Relaxed structures: CdZnSSe

One point defect at a time was put into strained CdZnSSe: Se-on-S antisite; Zn vacancy. The perfect cell has 36 atoms. Its lattice was held, and the atoms relaxed.

CdZnSSe (P3m1), under -1.5% of biaxial strain in the (0001) plane (on the ordered crystal's own axes), relaxed in LDA (VASP):
{"group": "P3m1", "cell": {"a": 3.895, "c": 6.76}, "sites": [["Cd", "1b", "1/3", "2/3", 0.0242], ["S", "1b", "1/3", "2/3", 0.3904], ["Se", "1a", 0, 0, 0.8475], ["Zn", "1a", 0, 0, 0.492]]}

A neutral Se-on-S antisite in CdZnSSe (P3m1), under -1.5% of biaxial strain in the (0001) plane (on the ordered crystal's own axes), 36-atom cell, relaxed in LDA (VASP):
{"group": "R3m", "cell": {"a": 11.684, "c": 20.279}, "sites": [["Cd", "3a", 0, 0, 0.2183], ["Cd", "3a", 0, 0, 0.5482], ["Cd", "3a", 0, 0, 0.8809], ["Cd", "18c", 0.0004, 0.3346, 0.8805], ["S", "3a", 0, 0, 0.426], ["S", "3a", 0, 0, 0.7587], ["S", "18c", 0.0014, 0.3336, 0.4254], ["Se", "3a", 0, 0, 0.0922], ["Se", "9b", 0.1093, 0.5546, 0.941], ["Se", "9b", 0.1101, 0.5551, 0.6052], ["Se", "9b", 0.1103, 0.5551, 0.2728], ["Zn", "9b", 0.1029, 0.5514, 0.7233], ["Zn", "9b", 0.1109, 0.2219, 0.7245], ["Zn", "9b", 0.1111, 0.2222, 0.3925]]}

A neutral Zn vacancy in CdZnSSe (P3m1), under -1.5% of biaxial strain in the (0001) plane (on the ordered crystal's own axes), 36-atom cell, relaxed in LDA (VASP):
{"group": "R3m", "cell": {"a": 11.684, "c": 20.279}, "sites": [["Cd", "9b", 0.2064, 0.1032, 0.6597], ["Cd", "9b", 0.2216, 0.4431, 0.9901], ["Cd", "9b", 0.2217, 0.4433, 0.654], ["S", "9b", 0.2215, 0.1108, 0.5372], ["S", "9b", 0.2218, 0.1109, 0.8678], ["S", "9b", 0.2218, 0.4437, 0.8683], ["Se", "3a", 0, 0, 0.0495], ["Se", "3a", 0, 0, 0.3834], ["Se", "3a", 0, 0, 0.7327], ["Se", "18c", 0.0001, 0.3321, 0.7171], ["Zn", "3a", 0, 0, 0.1695], ["Zn", "3a", 0, 0, 0.5036], ["Zn", "18c", 0.0057, 0.3336, 0.5048]]}
